Relaxed structures: W3MoO8

One point defect at a time was put into W3MoO8: O vacancy (site 4 of 8); W vacancy (site 1 of 3); W vacancy (site 3 of 3). The perfect cell has 36 atoms. Its lattice was held, and the atoms relaxed.

W3MoO8 (Cm), relaxed in r2SCAN:
{"group": "Cm", "cell": {"a": 14.509, "b": 2.832, "c": 10.034, "beta": 132.28}, "sites": [["Mo", "2a", 0.1944, 0, 0.8631], ["O", "2a", 0.0416, 0.5, 0.719], ["O", "2a", 0.1582, 0, 0.6198], ["O", "2a", 0.1697, 0, 0.3613], ["O", "2a", 0.1805, 0, 0.059], ["O", "2a", 0.3251, 0.5, 0.9529], ["O", "2a", 0.3278, 0.5, 0.6345], ["O", "2a", 0.3437, 0.5, 0.3787], ["O", "2a", 0.454, 0, 0.2785], ["W", "2a", 0.1282, 0.5, 0.4551], ["W", "2a", 0.3054, 0.5, 0.1349], ["W", "2a", 0.3715, 0, 0.543]]}

W3MoO8 (Cm), relaxed in PBEsol:
{"group": "Cm", "cell": {"a": 14.492, "b": 2.817, "c": 10.048, "beta": 132.46}, "sites": [["Mo", "2a", 0.1934, 0, 0.8616], ["O", "2a", 0.0421, 0.5, 0.7195], ["O", "2a", 0.1588, 0, 0.622], ["O", "2a", 0.1703, 0, 0.3617], ["O", "2a", 0.1796, 0, 0.057], ["O", "2a", 0.3244, 0.5, 0.9523], ["O", "2a", 0.3282, 0.5, 0.6356], ["O", "2a", 0.343, 0.5, 0.3771], ["O", "2a", 0.4543, 0, 0.2784], ["W", "2a", 0.1296, 0.5, 0.4576], ["W", "2a", 0.306, 0.5, 0.136], ["W", "2a", 0.3703, 0, 0.5412]]}

A neutral O vacancy (site 4 of 8) in W3MoO8 (Cm), 36-atom cell, relaxed in r2SCAN:
35
Lattice="-0.248 -4.2481 7.2504 0.248 -4.2481 -7.2504 7.4367 4.2481 -0.2504" pbc="T T T"
W 3.554 -2.748 -5.921
O 4.867 -1.433 -5.217
O 7.223 0 -4.749
O 2.356 -2.89 -4.549
W 6.505 -1.604 -3.938
Mo 1.851 -4.248 -3.003
O 5.32 -2.809 -2.898
O 5.498 0 -2.797
O 2.943 -1.28 -2.361
O 0.538 -5.651 -2.341
O 0.538 -2.846 -2.341
W 3.786 -3.014 -1.68
W 4.165 0 -1.52
O 4.695 -1.409 -0.45
O 4.695 1.409 -0.45
O 4.686 -4.248 -0.412
O 2.644 -5.679 0.007
O 2.644 -2.817 0.007
O 2.685 0 0.146
W 3.438 -4.248 1.26
W 3.306 -1.5 1.33
O 6.959 -1.4 1.947
O 6.959 1.4 1.947
O 4.619 -2.815 2.033
O 4.479 0 1.98
O 1.999 -4.248 2.484
O 2.108 -1.358 2.701
W 6.142 0 3.249
W 6.257 -2.644 3.313
Mo 0.947 -5.531 3.713
Mo 0.947 -2.965 3.713
O 5.072 -1.439 4.353
O 2.695 -2.968 4.889
O 0.056 -4.248 5.031
W 3.538 -1.234 5.571

A neutral O vacancy (site 4 of 8) in W3MoO8 (Cm), 36-atom cell, relaxed in PBEsol:
35
Lattice="-0.2276 -4.2262 7.2423 0.2276 -4.2262 -7.2423 7.4236 4.2262 -0.2297" pbc="T T T"
W 3.55 -2.761 -5.913
O 4.844 -1.426 -5.19
O 7.207 0 -4.747
O 2.343 -2.879 -4.521
W 6.468 -1.583 -3.924
Mo 1.828 -4.226 -3.012
O 5.294 -2.802 -2.88
O 5.473 0 -2.804
O 0.517 -5.606 -2.344
O 0.517 -2.846 -2.344
O 2.901 -1.28 -2.341
W 3.767 -2.983 -1.656
W 4.135 0 -1.511
O 4.677 -4.226 -0.403
O 4.687 -1.414 -0.43
O 4.687 1.414 -0.43
O 2.629 -5.657 0.028
O 2.629 -2.795 0.028
O 2.684 0 0.117
W 3.441 -4.226 1.266
W 3.323 -1.465 1.329
O 6.978 -1.39 1.974
O 4.521 0 1.975
O 6.978 1.39 1.974
O 4.616 -2.8 2.052
O 2.012 -4.226 2.502
O 2.115 -1.347 2.721
W 6.24 -2.643 3.318
W 6.15 0 3.268
Mo 0.971 -5.519 3.716
Mo 0.971 -2.933 3.716
O 5.066 -1.424 4.363
O 2.673 -2.946 4.901
O 0.077 -4.226 5.02
W 3.539 -1.243 5.586

A neutral W vacancy (site 1 of 3) in W3MoO8 (Cm), 36-atom cell, relaxed in r2SCAN:
35
Lattice="-0.248 -4.2481 7.2504 0.248 -4.2481 -7.2504 7.4367 4.2481 -0.2504" pbc="T T T"
W 3.632 -2.615 -5.982
O 4.86 -1.416 -4.978
O 7.158 0.007 -5.018
O 2.296 -2.745 -4.652
W 6.57 -1.416 -3.831
Mo 1.368 -4.446 -3.523
O 5.48 -2.856 -2.78
O 5.48 0.024 -2.78
O 0.428 -2.919 -2.474
O 2.956 -4.125 -2.395
O 3.005 -1.416 -2.231
O 0.553 -5.664 -2.137
W 4.068 -3.038 -1.539
W 4.068 0.206 -1.539
O 4.717 -1.416 -0.479
O 4.706 -4.18 -0.299
O 4.706 1.348 -0.299
O 2.675 -2.857 0.105
O 2.675 0.025 0.105
O 2.368 -5.664 0.157
W 3.387 -1.416 1.117
W 3.384 -4.465 1.269
O 6.955 -1.416 1.909
O 4.478 -2.791 2.03
O 4.478 -0.041 2.03
O 6.91 1.409 2.233
O 2.1 -1.416 2.426
O 2.048 -4.335 2.598
W 6.095 -2.629 3.272
W 6.095 -0.203 3.272
Mo 0.914 -5.664 3.701
Mo 1.12 -2.635 3.728
O 5.147 -1.416 4.419
O 0.18 -4.161 4.776
O 2.708 -2.955 4.856

A neutral W vacancy (site 1 of 3) in W3MoO8 (Cm), 36-atom cell, relaxed in PBEsol:
35
Lattice="-0.2276 -4.2262 7.2423 0.2276 -4.2262 -7.2423 7.4236 4.2262 -0.2297" pbc="T T T"
W 3.618 -2.63 -5.969
O 4.843 -1.409 -5.002
O 7.159 0.003 -5.021
O 2.301 -2.732 -4.633
W 6.522 -1.409 -3.823
Mo 1.339 -4.402 -3.508
O 5.438 -2.836 -2.782
O 5.438 0.019 -2.782
O 2.913 -4.115 -2.386
O 0.414 -2.896 -2.428
O 2.967 -1.409 -2.221
O 0.515 -5.635 -2.146
W 4.031 -3.023 -1.524
W 4.031 0.206 -1.524
O 4.7 -1.409 -0.477
O 4.699 -4.169 -0.289
O 4.699 1.351 -0.289
O 2.664 -2.844 0.105
O 2.664 0.027 0.105
O 2.381 -5.635 0.174
W 3.404 -1.409 1.152
W 3.39 -4.414 1.273
O 6.983 -1.409 1.95
O 4.506 -2.78 2.032
O 4.506 -0.037 2.032
O 6.931 1.406 2.221
O 2.106 -1.409 2.46
O 2.073 -4.311 2.61
W 6.117 -2.636 3.294
W 6.117 -0.182 3.294
Mo 0.945 -5.635 3.714
Mo 1.112 -2.641 3.735
O 5.141 -1.409 4.407
O 0.187 -4.148 4.814
O 2.686 -2.929 4.857

A neutral W vacancy (site 3 of 3) in W3MoO8 (Cm), 36-atom cell, relaxed in r2SCAN:
35
Lattice="-0.248 -4.2481 7.2504 0.248 -4.2481 -7.2504 7.4367 4.2481 -0.2504" pbc="T T T"
O 7.076 0.04 -5.287
O 4.771 -1.278 -5.08
O 2.08 -2.832 -4.538
W 6.54 -1.418 -4.008
W 6.472 1.416 -3.976
Mo 1.13 -4.195 -3.537
O 5.454 -2.832 -2.813
O 5.431 -0.07 -2.828
O 0.484 -5.684 -2.256
O 2.89 -4.235 -2.328
O 2.89 -1.429 -2.328
O 0.427 -2.832 -2.223
W 4.089 -2.832 -1.547
W 4.076 -0.101 -1.51
O 4.864 1.416 -0.674
O 4.863 -4.26 -0.29
O 4.863 -1.405 -0.29
O 2.761 -5.533 0.039
O 2.761 -0.131 0.039
O 2.853 -2.832 0.193
W 3.392 -4.442 1.338
W 3.392 -1.222 1.338
O 6.881 1.416 1.94
O 6.828 -1.456 1.963
O 4.404 -2.832 2.098
O 4.523 -0.138 2.17
O 1.996 -4.27 2.512
O 1.996 -1.395 2.512
W 6.292 0.002 3.242
Mo 0.882 -5.718 3.713
Mo 0.902 -2.832 3.713
O 5.183 -1.346 4.423
O 0.236 -4.229 4.994
O 2.751 -2.832 4.958
W 3.828 -1.315 5.741

A neutral W vacancy (site 3 of 3) in W3MoO8 (Cm), 36-atom cell, relaxed in PBEsol:
35
Lattice="-0.2276 -4.2262 7.2423 0.2276 -4.2262 -7.2423 7.4236 4.2262 -0.2297" pbc="T T T"
O 7.06 0.04 -5.257
O 4.767 -1.283 -5.062
O 2.067 -2.817 -4.555
W 6.51 -1.413 -3.983
W 6.442 1.409 -3.949
Mo 1.131 -4.171 -3.536
Mo 1.131 -1.464 -3.536
O 5.437 -2.817 -2.79
O 5.412 -0.082 -2.808
O 0.484 -5.652 -2.258
O 2.862 -4.207 -2.334
O 2.862 -1.428 -2.334
O 0.419 -2.817 -2.224
W 4.055 -2.817 -1.522
W 4.041 -0.104 -1.493
O 4.846 1.409 -0.667
O 4.855 -4.233 -0.266
O 4.855 -1.402 -0.266
O 2.745 -5.511 0.046
O 2.745 -0.124 0.046
O 2.84 -2.817 0.202
W 3.407 -4.42 1.344
W 3.407 -1.215 1.344
O 6.832 -1.448 1.985
O 6.902 1.409 1.963
O 4.413 -2.817 2.108
O 4.54 -0.126 2.18
O 2.003 -4.242 2.524
O 2.003 -1.393 2.524
W 6.282 0.005 3.259
Mo 0.926 -2.817 3.715
O 5.184 -1.327 4.434
O 0.256 -4.209 4.985
O 2.742 -2.817 4.955
W 3.814 -1.305 5.75
